Relaxed structures: PbCdSe2

In PbCdSe2, every Se atom was replaced by S or Te. Each began in the structure of PbCdSe2, and the atoms and the lattice relaxed within its symmetry.

PbCdS2 (P4/mmm), unstable to distortion according to a learned potential, relaxed in PBEsol (Quantum ESPRESSO):
{"group": "P4/mmm", "cell": {"a": 4.01, "c": 5.654}, "sites": [["Cd", "1d", 0.5, 0.5, 0.5], ["Pb", "1a", 0, 0, 0], ["S", "1b", 0, 0, 0.5], ["S", "1c", 0.5, 0.5, 0]]}

PbCdS2 (P4/mmm), held on the lattice of PbCdSe2, relaxed in PBEsol (Quantum ESPRESSO):
{"group": "P4/mmm", "cell": {"a": 4.161, "c": 5.865}, "sites": [["Cd", "1d", 0.5, 0.5, 0.5], ["Pb", "1a", 0, 0, 0], ["S", "1b", 0, 0, 0.5], ["S", "1c", 0.5, 0.5, 0]]}
